Relaxed structures: Li2Ba2SbBi

Shear strain was applied to Li2Ba2SbBi between [0001] and [11-20]. The strain is the decrease of the right angle between them, in hundredths of a radian. Only the atoms relaxed in the strained cells.

Li2Ba2SbBi (P-6m2), relaxed in PBEsol (VASP):
{"group": "P-6m2", "cell": {"a": 4.925, "c": 8.969}, "sites": [["Ba", "2h", "1/3", "2/3", 0.247], ["Bi", "1f", "2/3", "1/3", 0.5], ["Li", "1b", 0, 0, 0.5], ["Li", "1e", "2/3", "1/3", 0], ["Sb", "1a", 0, 0, 0]]}

Li2Ba2SbBi (P-6m2), +1.5% shear strain between [0001] and [11-20], relaxed in HSE06 (VASP):
{"group": "C2", "cell": {"a": 4.949, "b": 8.572, "c": 9.192, "beta": 90.86}, "sites": [["Ba", "4c", 0, 0.6667, 0.7529], ["Bi", "2b", 0, 0, 0.5], ["Li", "2a", 0, 0.9999, 0], ["Li", "2b", 0, 0.3334, 0.5], ["Sb", "2a", 0, 0.3334, 0]]}

Li2Ba2SbBi (P-6m2), +1.5% shear strain between [0001] and [11-20], relaxed in PBEsol (VASP):
{"group": "C2", "cell": {"a": 4.926, "b": 8.531, "c": 8.97, "beta": 90.86}, "sites": [["Ba", "4c", 0, 0.6667, 0.753], ["Bi", "2b", 0, 0.9999, 0.5], ["Li", "2a", 0, 0, 0], ["Li", "2b", 0, 0.3333, 0.5], ["Sb", "2a", 0, 0.3334, 0]]}

Li2Ba2SbBi (P-6m2), +1.5% shear strain between [0001] and [11-20], relaxed in r2SCAN (VASP):
{"group": "C2", "cell": {"a": 4.964, "b": 8.598, "c": 9.223, "beta": 90.86}, "sites": [["Ba", "4c", 0, 0.6666, 0.7527], ["Bi", "2b", 0, 0.9998, 0.5], ["Li", "2a", 0, 0.0002, 0], ["Li", "2b", 0, 0.3332, 0.5], ["Sb", "2a", 0, 0.3335, 0]]}

Li2Ba2SbBi (P-6m2), +3% shear strain between [0001] and [11-20], relaxed in HSE06 (VASP):
{"group": "C2", "cell": {"a": 4.95, "b": 8.572, "c": 9.193, "beta": 91.72}, "sites": [["Ba", "4c", 0.0001, 0.6666, 0.7529], ["Bi", "2b", 0, 0.9998, 0.5], ["Li", "2a", 0, 0.0001, 0], ["Li", "2b", 0, 0.3334, 0.5], ["Sb", "2a", 0, 0.3335, 0]]}

Li2Ba2SbBi (P-6m2), +3% shear strain between [0001] and [11-20], relaxed in PBEsol (VASP):
{"group": "C2", "cell": {"a": 4.926, "b": 8.531, "c": 8.97, "beta": 91.72}, "sites": [["Ba", "4c", 0.0001, 0.6667, 0.753], ["Bi", "2b", 0, 0.9997, 0.5], ["Li", "2a", 0, 0.0001, 0], ["Li", "2b", 0, 0.3332, 0.5], ["Sb", "2a", 0, 0.3336, 0]]}

Li2Ba2SbBi (P-6m2), +3% shear strain between [0001] and [11-20], relaxed in r2SCAN (VASP):
{"group": "C2", "cell": {"a": 4.965, "b": 8.598, "c": 9.223, "beta": 91.72}, "sites": [["Ba", "4c", 0.0001, 0.6666, 0.7526], ["Bi", "2b", 0, 0.9997, 0.5], ["Li", "2a", 0, 0.0001, 0], ["Li", "2b", 0, 0.3334, 0.5], ["Sb", "2a", 0, 0.3335, 0]]}

Li2Ba2SbBi (P-6m2), +4.5% shear strain between [0001] and [11-20], relaxed in HSE06 (VASP):
{"group": "C2", "cell": {"a": 4.95, "b": 8.572, "c": 9.194, "beta": 92.58}, "sites": [["Ba", "4c", 0.0001, 0.6666, 0.7529], ["Bi", "2b", 0, 0.9995, 0.5], ["Li", "2a", 0, 0.0001, 0], ["Li", "2b", 0, 0.3333, 0.5], ["Sb", "2a", 0, 0.3339, 0]]}

Li2Ba2SbBi (P-6m2), +4.5% shear strain between [0001] and [11-20], relaxed in PBEsol (VASP):
{"group": "C2", "cell": {"a": 4.927, "b": 8.531, "c": 8.972, "beta": 92.58}, "sites": [["Ba", "4c", 0.0001, 0.6667, 0.753], ["Bi", "2b", 0, 0.9994, 0.5], ["Li", "2a", 0, 0.0002, 0], ["Li", "2b", 0, 0.3331, 0.5], ["Sb", "2a", 0, 0.334, 0]]}

Li2Ba2SbBi (P-6m2), +4.5% shear strain between [0001] and [11-20], relaxed in r2SCAN (VASP):
{"group": "C2", "cell": {"a": 4.965, "b": 8.598, "c": 9.225, "beta": 92.58}, "sites": [["Ba", "4c", 0.0001, 0.6665, 0.7526], ["Bi", "2b", 0, 0.9993, 0.5], ["Li", "2a", 0, 0.0004, 0], ["Li", "2b", 0, "1/3", 0.5], ["Sb", "2a", 0, 0.3339, 0]]}
